K2CuIrH6 (P-3m1)

The starting structure is a calculated one from the Alexandria database (agm004964923).

How was it computed?
The geometry is from HSE06 (our DFT code, 420 eV cutoff) under symmetry constraints. Values from r2SCAN (our DFT code), PBEsol+SOC (our DFT code) and the machine-learned potential MACE-MPA-0+D3(BJ) follow a separate relaxation.

Computing times, on virtual CPUs of a shared AMD EPYC server
Method | k-points | One run
HSE06 (our DFT code) | 6×6×5 | 42 s on 2 CPUs
HSE06 (VASP) | 3×3×3 | not given
r2SCAN (our DFT code) | 6×6×5 | 24 s on 1 CPU
PBEsol+SOC (our DFT code) | 6×6×5 | 30 s on 1 CPU
mBJ (VASP) | 6×6×5 | not given
TASK (VASP) | 6×6×5 | not given
DD-r2SCANH (VASP) | 3×3×3 | not given
G0W0@r2SCAN (VASP) | 4×4×4 | not given
evGW0@PBEsol (VASP) | 2×2×2 | not given
MACE-MPA-0+D3(BJ) | n/a | under 1 s on 1 CPU
One run is the wall time to compute the 10-atom cell from scratch, at fixed geometry with those k-points, plus any analysis of its bands, orbitals and charges, which differs between methods. One run of DD-r2SCANH (VASP) leaves out the run for its permittivity. Semilocal runs correct the energies, forces and stresses of HSE06 (VASP) for a coarse k-mesh, and a single run's time leaves them out.

Where are the atoms?
The crystal is trigonal, P-3m1 (No. 164), with a = 5.733 Å, c = 4.993 Å. Its sites are H 6i (0.2733, 0.1366, 0.199); K 2d (1/3, 2/3, 0.224); Cu 1b (0, 0, 1/2); Ir 1a (0, 0, 0).

What is known of its stability?
At 0 K, HSE06 finds it unstable, with imaginary vibration at the zone centre (down to 32i cm⁻¹).

What does the calculation predict?
Band gap (eV): HSE06 gives 3.24, r2SCAN gives 2.03, PBEsol+SOC gives 1.65
Formation energy (eV/atom): HSE06 gives −0.377, r2SCAN gives −0.352, PBEsol+SOC gives −0.316, MACE-MPA-0+D3(BJ) gives −0.331
Volume per atom (Å³): HSE06 gives 14.21, r2SCAN gives 13.82, PBEsol+SOC gives 13.62, MACE-MPA-0+D3(BJ) gives 13.23
Bulk modulus (GPa): PBEsol+SOC gives 27, MACE-MPA-0+D3(BJ) gives 32
Harmonic-mean electron mass (m_e): r2SCAN gives 0.715, PBEsol+SOC gives 0.726
Harmonic-mean hole mass (m_e): PBEsol+SOC gives 1.89

In HSE06 the gap is direct. The self-consistent evGW0@PBEsol in the program VASP gives a band gap of 3.74 eV. The hybrid DD-r2SCANH in the program VASP disagrees on the band gap, giving 4.52 eV.